Crystal record: Pb4Hf3ZrS12 (Pm)

This crystal was modelled from PbZrS3 (Pnma) by replacing 75% of the Zr by Hf in an ordered pattern.

How was it computed?
We optimised the atoms and lattice with plane-wave LDA in GPAW, keeping the symmetry. We then ran the hybrid HSE03 (VASP) on the result.

Computing times, on virtual CPUs of a shared server
Method | k-points | One run
LDA (GPAW) | 2×5×2 | 3.3 min on 6 CPUs
r2SCAN (VASP) | 2×5×2 | not given
HSE03 (VASP) | 1×3×1 | not given
One run is the wall time to compute the 20-atom cell from scratch, at fixed geometry with those k-points, plus any analysis of its bands, orbitals and charges, which differs between methods.

Spin-orbit coupling is left out of the properties listed below, though the crystal holds Pb. The formation energy's elemental references include the S8 molecule.

Where are the atoms?
The crystal is monoclinic (Pm). Its primitive cell in extended XYZ format, in Å:
20
Lattice="8.7905 0 0.0053 0 3.6949 0 0.008 0 13.6079" pbc="T T T"
S 4.51 0.924 8.257
S 4.294 2.771 5.352
S 0.127 0.924 12.151
S 8.687 2.771 1.469
S 5.83 0.924 0.175
S 2.944 2.771 13.452
S 1.462 0.924 6.648
S 7.341 2.771 6.968
S 6.393 2.771 10.63
S 2.397 0.924 2.967
S 2.008 2.771 9.77
S 6.802 0.924 3.844
Hf 5.871 0.924 6.124
Hf 2.937 2.771 7.485
Hf 1.46 0.924 0.683
Zr 7.321 2.771 12.928
Pb 0.094 0.924 9.178
Pb 8.717 2.771 4.433
Pb 4.48 0.924 11.236
Pb 4.309 2.771 2.379

What does the calculation predict?
Band gap (eV): LDA gives 0.92, HSE03 gives 1.49
Formation energy (eV/atom): LDA gives −1.272
Volume per atom (Å³): LDA gives 22.10

In LDA the gap is nearly direct; the valence edge is mainly S p; the conduction edge is mainly Zr d and Hf d.

What is known of its stability?
At 0 K, the machine-learned potential PET-OMAD-S+D3(BJ) finds no imaginary vibration in a supercell of 40 atoms.